Mg2CoSi2O7 (P-421m)

The starting structure is that of Ca2MgSi2O7 (P-421m), with Mg replaced by Co, and Ca replaced by Mg.

VASP relaxed the atoms and the lattice in PBE+U, with PBE PAW potentials (O, Mg, Si, Co), a 520 eV cutoff, Gaussian smearing of 0.05 eV, U = 3.32 eV on Co d and 3×3×5 k-points along the computed cell's own vectors. r2SCAN was run once at that geometry, with no U, from the same starting spins. The spins are collinear and spin–orbit coupling is left out, so no moment has an orbital part. An atom's moment is the part within a sphere round it, so the atoms' moments needn't add up to the cell's. In a test, such moments on V to Ni lay typically 0.2 to 0.4 μB from measured ordered moments. In a test, a search of spin orders like the one below ended with antiparallel spins for three in four known antiferromagnets, and with parallel ones for seven in eight ferromagnets.

Computing times, on virtual CPUs of a shared server
Method | k-points | Work | Runs | Total CPU time
PBE+U (VASP) | 3×3×5 | 1 cell of 24 atoms, relaxed | 4 | 56 min
r2SCAN (VASP) | 3×3×5 | 1 cell of 24 atoms, fixed geometry | 1 | 25 min
A total includes any relaxation, mostly from another method's geometry, and further runs for band edges, spin states, other properties or references, whose cells and meshes can differ.

A machine-learned potential finds that the relaxed structure, once disturbed, distorts and gains about 72 meV per atom or more. The PBE+U formation energy is against the pure elements, each relaxed by the same method but with no U on Co. It includes the fitted corrections of Wang et al. (2021) that the Materials Project uses: −0.687 eV for each O and −1.638 eV for each Co. In a test on known compounds, such values lay typically 0.05 eV per atom from measured enthalpies, and over 0.18 in one case of ten. It doesn't show whether the crystal is stable against other compounds.

The crystal is tetragonal (P-421m). Its 24-atom cell in fractional coordinates:
a, b, c = 7.614, 7.614, 5.002 Å; α, β, γ = 90°, 90°, 90°
O 0.6753 0.4153 0.7331
O 0.3247 0.5847 0.7331
O 0.4153 0.3247 0.2669
O 0.5847 0.6753 0.2669
O 0.9153 0.1753 0.7331
O 0.8247 0.9153 0.2669
O 0.1753 0.0847 0.2669
O 0.0847 0.8247 0.7331
O 0.8393 0.3393 0.2103
O 0.6607 0.8393 0.7897
O 0 0.5 0.7795
O 0.5 0 0.2205
O 0.1607 0.6607 0.2103
O 0.3393 0.1607 0.7897
Mg 0.1984 0.3016 0.5411
Mg 0.3016 0.8016 0.4589
Mg 0.6984 0.1984 0.4589
Mg 0.8016 0.6984 0.5411
Si 0.6469 0.8531 0.1072
Si 0.1469 0.6469 0.8928
Si 0.3531 0.1469 0.1072
Si 0.8531 0.3531 0.8928
Co 0 0 0
Co 0.5 0.5 0

Spin moments in μB, in the same order of atoms:
PBE+U: −0.03 −0.03 −0.03 −0.03 0.03 0.03 0.03 0.03 0.00 0.00 0.00 0.00 0.00 0.00 0.00 0.00 0.00 0.00 0.00 0.00 0.00 0.00 2.72 −2.72
r2SCAN: −0.05 −0.05 −0.05 −0.05 0.05 0.05 0.05 0.05 0.00 0.00 0.00 0.00 0.00 0.00 0.00 0.00 0.00 0.00 0.00 0.00 0.00 0.00 2.67 −2.67

Property | Method and value
Net spin moment of the 24-atom cell | PBE+U gives 0.00 μB, r2SCAN gives 0.00 μB
Formation energy | PBE+U gives −2.754 eV/atom
Volume | PBE+U gives 12.08 Å³ per atom

In PBE+U the state given has antiparallel spins that cancel, and a gap at the computed k-points. Its spins started with sizes of 4 μB on Co. The crystal was first relaxed from a start with parallel spins, and one other pattern of signs was then tried at that geometry. That lay 4 meV per atom of Co below the first state, so it was relaxed in its turn and is the one given. The first had parallel spins, with a net moment of 6.00 μB for this cell. So small a difference leaves the true order open. The relaxation kept the symmetry of the atoms and their starting spins. Any distortions of under 0.02 Å were then averaged out.